Computed properties of YTiSn (P4/nmm)

This crystal was derived from YTiGe (P4/nmm) by replacing Ge by Sn.

Method
We optimised the atoms and lattice with plane-wave PBEsol, keeping the symmetry. For comparison we relaxed it with the machine-learned potential PET-OMat-S.

Computing times, on virtual CPUs of a shared Intel Xeon (Granite Rapids) server
Method | k-points | One run
PBEsol | 9×9×5 | 46 s on 1 CPU
r2SCAN | 9×9×5 | 64 s on 1 CPU
PET-OMat-S | n/a | under 1 s on 1 CPU
One run is the wall time to compute the 6-atom cell from scratch, at fixed geometry with those k-points, plus any analysis of its bands, orbitals and charges, which differs between methods.

The plasma energy is the unscreened one, from the bands' slopes on the Fermi surface, which was sampled on a fine grid of its own, and not on the k-mesh. It is not the plasmon's energy, which is shifted by transitions between bands. Among metals that have been measured, Drude fits to optical data mostly come within 10% of such values for simple and noble metals. They are up to about 40% lower for transition metals and their compounds, and lower still for strongly correlated ones. The mean over directions is a root mean square, and can be far from the value in any one direction: here the values in the basal plane and along c differ by a factor of up to 1.6. The resistivity is only the part that phonons cause in a perfect, ordered crystal, by the Boltzmann equation with harmonic phonons and no thermal expansion. In tests, half of 39 compounds measured 1.2 to 2 times PBEsol's, in part from their defects. A third measured more, carbides often several times as much, and a few somewhat less. The mean over directions is the inverse of the mean conductivity, and is near a polycrystal's value.

Structure
The crystal is tetragonal, P4/nmm (No. 129, origin choice 1), with a = 4.215 Å, c = 7.861 Å. Its sites are Ti 2a (0, 0, 0); Sn 2c (1/2, 0, 0.250); Y 2c (0, 1/2, 0.339).

Stability
At 0 K, PBEsol finds no imaginary vibration in a supercell of 108 atoms.

Properties
Formation energy (eV/atom): PBEsol gives −0.590, PET-OMat-S gives −0.548
Volume per atom (Å³): PBEsol gives 23.28, PET-OMat-S gives 24.23
Resistivity from phonons at 300 K (mean over directions), in μΩ cm: PBEsol gives 61.1
Drude plasma energy (mean over directions), in eV: PBEsol gives 2.43

It has no band gap in PBEsol, and the states at the Fermi level are mainly Ti d and Y d.